Tetragonal ZrTiCoIn from first principles

This crystal was derived from HfTiCoIn (P4mm) by replacing Hf by Zr.

Method
VASP relaxed the cell in PBEsol, with PBE PAW potentials (Ti_sv, Co, Zr_sv, In_d), a 450 eV cutoff, Gaussian smearing of 0.1 eV. A copy was also relaxed with the machine-learned potential PET-OMat-S and LDA (Quantum ESPRESSO).

Computing times, on virtual CPUs of a shared Intel Xeon server
Method | k-points | One run
PBEsol (VASP) | 13×13×5 | not given
LDA (Quantum ESPRESSO) | 13×13×5 | 80 s on 6 CPUs
PET-OMat-S | n/a | under 1 s on 1 CPU
PBEsol+DMFT (w2dynamics) | 18×18×8 | not given
One run is the wall time to compute the 4-atom cell from scratch, at fixed geometry with those k-points, plus any analysis of its bands, orbitals and charges, which differs between methods. DMFT's k-points and times are for primitive cells, which can have fewer atoms, and one run covers its bands and all the iterations of its loop.

The properties listed below are for a state with no moment on Co. The Fermi velocity is from interpolated bands, which at times puts it 10 to 20% too low. The density of states is a broadened average over interpolated bands, and can be 20% or more from the value at the Fermi level itself.

Structure
data_ZrTiCoIn
_symmetry_space_group_name_H-M 'P4mm'
_symmetry_Int_Tables_number 99
_cell_length_a 3.07
_cell_length_b 3.07
_cell_length_c 7.213
_cell_angle_alpha 90
_cell_angle_beta 90
_cell_angle_gamma 90
loop_
_atom_site_label
_atom_site_fract_x
_atom_site_fract_y
_atom_site_fract_z
Ti1 0 0 0.4016
Co1 0.5 0.5 0.2519
In1 0.5 0.5 0.6821
Zr1 0 0 0.9866

Stability
At 0 K, PET-OMat-S finds no imaginary vibration in a supercell of 64 atoms.

Properties
Property | PBEsol | PET-OMat-S | LDA
Formation energy (eV/atom) | −0.303 | −0.270 | −0.331
Volume per atom (Å³) | 16.99 | 17.71 | 16.48
Bulk modulus (GPa) | n/a | 114 | n/a
Density of states at E_F (states/eV per atom) | 1.00 | n/a | 0.95
Mean Fermi velocity (10⁵ m/s) | 2.4 | n/a | 2.5

It has no band gap in PBEsol, and the states at the Fermi level are mainly Co d, Ti d and Zr d. r2SCAN in the program VASP has no result, as it relaxes the parent to another structure. Dynamical mean-field theory (PBEsol+DMFT in w2dynamics; U = 7.3 eV and J = 0.88 eV on Co d; U = 3.7 eV and J = 0.57 eV on Ti d) describes the paramagnet at 600 K. Such results depend on U and J. The paramagnet is a Fermi liquid. It has a mass enhancement of 1.3 and no large unscreened d moment.